Relaxed structures: Zr3InC

In Zr3InC, one In atom in 6 was replaced by Ga or Sn. All runs used one cell of 30 atoms, in which the atoms and the lattice relaxed.

Zr3InC (Cmcm), relaxed in r2SCAN:
{"group": "Cmcm", "cell": {"a": 3.429, "b": 12.012, "c": 9.306}, "sites": [["C", "4a", 0, 0, 0], ["In", "4c", 0, 0.2524, 0.75], ["Zr", "4c", 0, 0.0353, 0.25], ["Zr", "8f", 0, 0.3766, 0.0388]]}

Zr3InC (Cmcm), relaxed in PBEsol:
{"group": "Cmcm", "cell": {"a": 3.388, "b": 11.904, "c": 9.228}, "sites": [["C", "4a", 0, 0, 0], ["In", "4c", 0, 0.2532, 0.75], ["Zr", "4c", 0, 0.0347, 0.25], ["Zr", "8f", 0, 0.3764, 0.039]]}

Zr3InC (Cmcm), relaxed in r2SCAN+SOC:
{"group": "Cmcm", "cell": {"a": 3.43, "b": 12.005, "c": 9.304}, "sites": [["C", "4a", 0, 0, 0], ["In", "4c", 0, 0.2522, 0.75], ["Zr", "4c", 0, 0.0355, 0.25], ["Zr", "8f", 0, 0.3765, 0.0389]]}

Zr3InC (Cmcm), relaxed in HSE06:
{"group": "Cmcm", "cell": {"a": 3.411, "b": 12.001, "c": 9.279}, "sites": [["C", "4a", 0, 0, 0], ["In", "4c", 0, 0.2522, 0.75], ["Zr", "4c", 0, 0.0341, 0.25], ["Zr", "8f", 0, 0.377, 0.0382]]}

Ga substituting for In in Zr3InC (Cmcm), 1 in 6, relaxed in r2SCAN:
{"group": "Amm2", "cell": {"a": 9.261, "b": 10.293, "c": 11.923}, "sites": [["C", "4c", 0.2507, 0, 0.3348], ["C", "8f", 0.2507, 0.1673, 0.8334], ["Ga", "2b", 0.5, 0, 0.5861], ["In", "2a", 0, 0, 0.0807], ["In", "4d", 0, 0.1669, 0.5817], ["In", "4e", 0.5, 0.1642, 0.0856], ["Zr", "2a", 0, 0, 0.3714], ["Zr", "2b", 0.5, 0, 0.2974], ["Zr", "4c", 0.2157, 0, 0.7069], ["Zr", "4c", 0.2891, 0, 0.9558], ["Zr", "4d", 0, 0.167, 0.8686], ["Zr", "4e", 0.5, 0.1647, 0.7923], ["Zr", "8f", 0.2109, 0.1661, 0.2107], ["Zr", "8f", 0.2942, 0.1651, 0.4592]]}

Ga substituting for In in Zr3InC (Cmcm), 1 in 6, relaxed in PBEsol:
{"group": "Amm2", "cell": {"a": 9.188, "b": 10.166, "c": 11.817}, "sites": [["C", "4c", 0.2506, 0, 0.3347], ["C", "8f", 0.2508, 0.1673, 0.8335], ["Ga", "2b", 0.5, 0, 0.587], ["In", "2a", 0, 0, 0.0799], ["In", "4d", 0, 0.1668, 0.5809], ["In", "4e", 0.5, 0.1645, 0.0864], ["Zr", "2a", 0, 0, 0.3704], ["Zr", "2b", 0.5, 0, 0.298], ["Zr", "4c", 0.2155, 0, 0.707], ["Zr", "4c", 0.2893, 0, 0.9563], ["Zr", "4d", 0, 0.1669, 0.8679], ["Zr", "4e", 0.5, 0.1646, 0.7932], ["Zr", "8f", 0.2107, 0.1661, 0.2104], ["Zr", "8f", 0.2942, 0.1651, 0.4592]]}

Ga substituting for In in Zr3InC (Cmcm), 1 in 6, relaxed in r2SCAN+SOC:
{"group": "Amm2", "cell": {"a": 9.259, "b": 10.294, "c": 11.919}, "sites": [["C", "4c", 0.2507, 0, 0.3347], ["C", "8f", 0.2507, 0.1673, 0.8334], ["Ga", "2b", 0.5, 0, 0.586], ["In", "2a", 0, 0, 0.0808], ["In", "4d", 0, 0.1669, 0.5818], ["In", "4e", 0.5, 0.1641, 0.0856], ["Zr", "2a", 0, 0, 0.3715], ["Zr", "2b", 0.5, 0, 0.2973], ["Zr", "4c", 0.2157, 0, 0.7068], ["Zr", "4c", 0.2892, 0, 0.9558], ["Zr", "4d", 0, 0.1671, 0.8687], ["Zr", "4e", 0.5, 0.1647, 0.7922], ["Zr", "8f", 0.2108, 0.1661, 0.2106], ["Zr", "8f", 0.2943, 0.1651, 0.4593]]}

Ga substituting for In in Zr3InC (Cmcm), 1 in 6, relaxed in HSE06:
{"group": "Amm2", "cell": {"a": 9.24, "b": 10.234, "c": 11.914}, "sites": [["C", "4c", 0.2508, 0, 0.3345], ["C", "8f", 0.2506, 0.1672, 0.8335], ["Ga", "2b", 0.5, 0, 0.5857], ["In", "2a", 0, 0, 0.081], ["In", "4d", 0, 0.1667, 0.5818], ["In", "4e", 0.5, 0.1649, 0.0854], ["Zr", "2a", 0, 0, 0.3697], ["Zr", "2b", 0.5, 0, 0.2985], ["Zr", "4c", 0.2163, 0, 0.7075], ["Zr", "4c", 0.2885, 0, 0.9557], ["Zr", "4d", 0, 0.1671, 0.8673], ["Zr", "4e", 0.5, 0.1649, 0.7942], ["Zr", "8f", 0.2117, 0.1662, 0.2109], ["Zr", "8f", 0.2929, 0.1651, 0.4586]]}

Sn substituting for In in Zr3InC (Cmcm), 1 in 6, relaxed in r2SCAN:
{"group": "Amm2", "cell": {"a": 9.289, "b": 10.309, "c": 11.986}, "sites": [["C", "4c", 0.2501, 0, 0.3347], ["C", "8f", 0.25, 0.1667, 0.8328], ["In", "2a", 0, 0, 0.0807], ["In", "4d", 0, 0.1675, 0.5817], ["In", "4e", 0.5, 0.1621, 0.0855], ["Sn", "2b", 0.5, 0, 0.5856], ["Zr", "2a", 0, 0, 0.3709], ["Zr", "2b", 0.5, 0, 0.2986], ["Zr", "4c", 0.2117, 0, 0.7088], ["Zr", "4c", 0.2885, 0, 0.9555], ["Zr", "4d", 0, 0.1669, 0.8685], ["Zr", "4e", 0.5, 0.1675, 0.7955], ["Zr", "8f", 0.2108, 0.1657, 0.2106], ["Zr", "8f", 0.29, 0.1677, 0.4575]]}

Sn substituting for In in Zr3InC (Cmcm), 1 in 6, relaxed in PBEsol:
{"group": "Amm2", "cell": {"a": 9.214, "b": 10.192, "c": 11.878}, "sites": [["C", "4c", 0.25, 0, 0.3346], ["C", "8f", 0.25, 0.1667, 0.8328], ["In", "2a", 0, 0, 0.0801], ["In", "4d", 0, 0.1672, 0.5812], ["In", "4e", 0.5, 0.1629, 0.0862], ["Sn", "2b", 0.5, 0, 0.5861], ["Zr", "2a", 0, 0, 0.3702], ["Zr", "2b", 0.5, 0, 0.2992], ["Zr", "4c", 0.2117, 0, 0.7087], ["Zr", "4c", 0.2888, 0, 0.9559], ["Zr", "4d", 0, 0.1668, 0.868], ["Zr", "4e", 0.5, 0.1674, 0.7964], ["Zr", "8f", 0.2106, 0.1657, 0.2103], ["Zr", "8f", 0.2901, 0.1676, 0.4576]]}

Sn substituting for In in Zr3InC (Cmcm), 1 in 6, relaxed in r2SCAN+SOC:
{"group": "Amm2", "cell": {"a": 9.286, "b": 10.316, "c": 11.981}, "sites": [["C", "4c", 0.2501, 0, 0.3348], ["C", "8f", 0.25, 0.1667, 0.8328], ["In", "2a", 0, 0, 0.0807], ["In", "4d", 0, 0.1675, 0.5817], ["In", "4e", 0.5, 0.1619, 0.0855], ["Sn", "2b", 0.5, 0, 0.5855], ["Zr", "2a", 0, 0, 0.3709], ["Zr", "2b", 0.5, 0, 0.2987], ["Zr", "4c", 0.2117, 0, 0.7087], ["Zr", "4c", 0.2886, 0, 0.9556], ["Zr", "4d", 0, 0.1669, 0.8685], ["Zr", "4e", 0.5, 0.1676, 0.7953], ["Zr", "8f", 0.2108, 0.1657, 0.2106], ["Zr", "8f", 0.2901, 0.1678, 0.4576]]}

Sn substituting for In in Zr3InC (Cmcm), 1 in 6, relaxed in HSE06:
{"group": "Amm2", "cell": {"a": 9.263, "b": 10.251, "c": 11.978}, "sites": [["C", "4c", 0.2502, 0, 0.3347], ["C", "8f", 0.25, 0.1667, 0.8329], ["In", "2a", 0, 0, 0.0808], ["In", "4d", 0, 0.1673, 0.5816], ["In", "4e", 0.5, 0.1624, 0.0855], ["Sn", "2b", 0.5, 0, 0.5857], ["Zr", "2a", 0, 0, 0.3693], ["Zr", "2b", 0.5, 0, 0.2996], ["Zr", "4c", 0.2125, 0, 0.7093], ["Zr", "4c", 0.2879, 0, 0.9553], ["Zr", "4d", 0, 0.167, 0.8672], ["Zr", "4e", 0.5, 0.1673, 0.7968], ["Zr", "8f", 0.2116, 0.1658, 0.2111], ["Zr", "8f", 0.2895, 0.1676, 0.457]]}
